Crystal record: ZrSiC2 (Pmn21)

ZrSiC2 was derived from TiSiC2 (Pmn21; itself made from SiC by substitution) by replacing Ti by Zr.

Structure relaxed by r2SCAN in the program VASP. Relaxed separately: PBEsol (Quantum ESPRESSO) and the machine-learned potential PET-MAD-S 1.6.

Computing times, on virtual CPUs of a shared Intel Xeon server
Method | k-points | One run
r2SCAN (VASP) | 12×6×9 | not given
PBEsol (Quantum ESPRESSO) | 12×6×9 | 2.4 min on 4 CPUs
mBEEF (VASP) | 12×6×9 | not given
HSE06 (VASP) | 12×6×10 | not given
PET-MAD-S 1.6 | n/a | under 1 s on 1 CPU
One run is the wall time to compute the 8-atom cell from scratch, at fixed geometry with those k-points, plus any analysis of its bands, orbitals and charges, which differs between methods. HSE06 (VASP) takes its exact exchange from every second k-point along each axis.

The cell's proportions changed by 56% as it relaxed. The formation energy's elemental references include diamond-cubic C. The density of states is a broadened average over interpolated bands, and can be 20% or more from the value at the Fermi level itself.

Property | r2SCAN | PBEsol | PET-MAD-S 1.6
Formation energy (eV/atom) | −0.298 | −0.212 | −0.290
Volume per atom (Å³) | 11.77 | 11.49 | 11.85
Bulk modulus (GPa) | n/a | n/a | 202
Density of states at E_F (states/eV per atom) | 0.17 | 0.20 | n/a

It has no band gap in r2SCAN, and the states at the Fermi level are mainly C p and Zr d. It has none in HSE06 either.

At 0 K, PET-MAD-S 1.6 finds no imaginary vibration in a supercell of 64 atoms.

data_ZrSiC2
_symmetry_space_group_name_H-M 'Pmn21'
_symmetry_Int_Tables_number 31
_cell_length_a 3.323
_cell_length_b 7.992
_cell_length_c 3.546
_cell_angle_alpha 90
_cell_angle_beta 90
_cell_angle_gamma 90
loop_
_atom_site_label
_atom_site_fract_x
_atom_site_fract_y
_atom_site_fract_z
C1 0 0.9107 0.9986
C2 0 0.3494 0.1186
Si1 0 0.1119 0.2448
Zr1 0 0.6406 0.138